Relaxed structures: HfNb2CN2

One point defect at a time was put into HfNb2CN2: Hf vacancy; Nb-on-Hf antisite. The perfect cell has 24 atoms. Its lattice was held, and the atoms relaxed.

A neutral Hf vacancy in HfNb2CN2 (P-3m1), 24-atom cell, relaxed in PBEsol (Quantum ESPRESSO):
{"group": "P-3m1", "cell": {"a": 6.294, "c": 7.689}, "sites": [["C", "1b", 0, 0, 0.5], ["C", "3f", 0, 0.5, 0.5], ["Hf", "3e", 0, 0.5, 0], ["N", "2d", "1/3", "2/3", 0.8333], ["N", "6i", 0.1728, 0.3455, 0.1699], ["Nb", "2d", "1/3", "2/3", 0.3537], ["Nb", "6i", 0.1604, 0.3208, 0.6656]]}
